Relaxed structures: Ge3SiO8

Biaxial strain was applied to Ge3SiO8 in the (001) plane. Positive strain is tensile. Indices refer to the conventional cell of the ordered crystal (P2). The atoms and the rest of the lattice relaxed, so that the only stress is the imposed one.

Ge3SiO8 (P2), -1% biaxial strain in the (001) plane, relaxed in r2SCAN (VASP):
{"group": "P2", "cell": {"a": 4.211, "b": 5.21, "c": 4.737, "beta": 90.62}, "sites": [["Ge", "1b", 0, 0.1524, 0.5], ["Ge", "1c", 0.5, 0.344, 0], ["Ge", "1d", 0.5, 0.6618, 0.5], ["O", "2e", 0.2268, 0.8836, 0.6843], ["O", "2e", 0.2286, 0.1054, 0.1654], ["O", "2e", 0.2559, 0.6221, 0.1628], ["O", "2e", 0.2703, 0.3862, 0.6671], ["Si", "1a", 0, 0.8473, 0]]}

Ge3SiO8 (P2), -1% biaxial strain in the (001) plane, relaxed in PBE (VASP):
{"group": "P2", "cell": {"a": 4.269, "b": 5.275, "c": 4.791, "beta": 90.71}, "sites": [["Ge", "1b", 0, 0.1526, 0.5], ["Ge", "1c", 0.5, 0.3431, 0], ["Ge", "1d", 0.5, 0.6627, 0.5], ["O", "2e", 0.2263, 0.8841, 0.6857], ["O", "2e", 0.2282, 0.1042, 0.1659], ["O", "2e", 0.2554, 0.6221, 0.1631], ["O", "2e", 0.2706, 0.3868, 0.6676], ["Si", "1a", 0, 0.8471, 0]]}

Ge3SiO8 (P2), -0.5% biaxial strain in the (001) plane, relaxed in r2SCAN (VASP):
{"group": "P2", "cell": {"a": 4.232, "b": 5.236, "c": 4.721, "beta": 90.62}, "sites": [["Ge", "1b", 0, 0.1528, 0.5], ["Ge", "1c", 0.5, 0.3433, 0], ["Ge", "1d", 0.5, 0.6624, 0.5], ["O", "2e", 0.2263, 0.8835, 0.6844], ["O", "2e", 0.2284, 0.1053, 0.1656], ["O", "2e", 0.2563, 0.6223, 0.163], ["O", "2e", 0.2706, 0.3862, 0.6671], ["Si", "1a", 0, 0.8467, 0]]}

Ge3SiO8 (P2), -0.5% biaxial strain in the (001) plane, relaxed in PBE (VASP):
{"group": "P2", "cell": {"a": 4.291, "b": 5.301, "c": 4.775, "beta": 90.72}, "sites": [["Ge", "1b", 0, 0.153, 0.5], ["Ge", "1c", 0.5, 0.3424, 0], ["Ge", "1d", 0.5, 0.6633, 0.5], ["O", "2e", 0.2258, 0.8841, 0.6859], ["O", "2e", 0.228, 0.1042, 0.1662], ["O", "2e", 0.2557, 0.6223, 0.1633], ["O", "2e", 0.2708, 0.3868, 0.6677], ["Si", "1a", 0, 0.8465, 0]]}

Ge3SiO8 (P2), +0.5% biaxial strain in the (001) plane, relaxed in r2SCAN (VASP):
{"group": "P2", "cell": {"a": 4.275, "b": 5.289, "c": 4.69, "beta": 90.62}, "sites": [["Ge", "1b", 0, 0.1537, 0.5], ["Ge", "1c", 0.5, 0.3419, 0], ["Ge", "1d", 0.5, 0.6637, 0.5], ["O", "2e", 0.2251, 0.8834, 0.6846], ["O", "2e", 0.2279, 0.1052, 0.166], ["O", "2e", 0.257, 0.6227, 0.1634], ["O", "2e", 0.2712, 0.3862, 0.6672], ["Si", "1a", 0, 0.8455, 0]]}

Ge3SiO8 (P2), +0.5% biaxial strain in the (001) plane, relaxed in PBE (VASP):
{"group": "P2", "cell": {"a": 4.334, "b": 5.354, "c": 4.744, "beta": 90.75}, "sites": [["Ge", "1b", 0, 0.1538, 0.5], ["Ge", "1c", 0.5, 0.3408, 0], ["Ge", "1d", 0.5, 0.6647, 0.5], ["O", "2e", 0.2246, 0.884, 0.6864], ["O", "2e", 0.2275, 0.1041, 0.1668], ["O", "2e", 0.2564, 0.6228, 0.1639], ["O", "2e", 0.2715, 0.3868, 0.668], ["Si", "1a", 0, 0.8454, 0]]}

Ge3SiO8 (P2), +1% biaxial strain in the (001) plane, relaxed in r2SCAN (VASP):
{"group": "P2", "cell": {"a": 4.296, "b": 5.315, "c": 4.677, "beta": 90.63}, "sites": [["Ge", "1b", 0, 0.1541, 0.5], ["Ge", "1c", 0.5, 0.341, 0], ["Ge", "1d", 0.5, 0.6642, 0.5], ["O", "2e", 0.2246, 0.8834, 0.6848], ["O", "2e", 0.2276, 0.1053, 0.1662], ["O", "2e", 0.2574, 0.623, 0.1636], ["O", "2e", 0.2715, 0.3861, 0.6673], ["Si", "1a", 0, 0.8449, 0]]}

Ge3SiO8 (P2), +1% biaxial strain in the (001) plane, relaxed in PBE (VASP):
{"group": "P2", "cell": {"a": 4.355, "b": 5.381, "c": 4.729, "beta": 90.76}, "sites": [["Ge", "1b", 0, 0.1542, 0.5], ["Ge", "1c", 0.5, 0.3399, 0], ["Ge", "1d", 0.5, 0.6654, 0.5], ["O", "2e", 0.2241, 0.884, 0.6866], ["O", "2e", 0.2272, 0.104, 0.1672], ["O", "2e", 0.2567, 0.6231, 0.1642], ["O", "2e", 0.2718, 0.3867, 0.6681], ["Si", "1a", 0, 0.8449, 0]]}

Ge3SiO8 (P2), +1% biaxial strain in the (001) plane, other dimensions held, relaxed in r2SCAN (VASP):
{"group": "P2", "cell": {"a": 4.296, "b": 5.315, "c": 4.708, "beta": 90.63}, "sites": [["Ge", "1b", 0, 0.1534, 0.5], ["Ge", "1c", 0.5, 0.3419, 0], ["Ge", "1d", 0.5, 0.6634, 0.5], ["O", "2e", 0.2244, 0.8831, 0.6847], ["O", "2e", 0.2272, 0.1056, 0.1661], ["O", "2e", 0.2576, 0.6233, 0.1635], ["O", "2e", 0.2718, 0.3858, 0.6674], ["Si", "1a", 0, 0.8457, 0]]}

Ge3SiO8 (P2), +1% biaxial strain in the (001) plane, other dimensions held, relaxed in PBE (VASP):
{"group": "P2", "cell": {"a": 4.355, "b": 5.381, "c": 4.764, "beta": 90.77}, "sites": [["Ge", "1b", 0, 0.1533, 0.5], ["Ge", "1c", 0.5, 0.3409, 0], ["Ge", "1d", 0.5, 0.6643, 0.5], ["O", "2e", 0.2239, 0.8837, 0.6866], ["O", "2e", 0.2268, 0.1044, 0.167], ["O", "2e", 0.257, 0.6234, 0.164], ["O", "2e", 0.2721, 0.3864, 0.6681], ["Si", "1a", 0, 0.8458, 0]]}
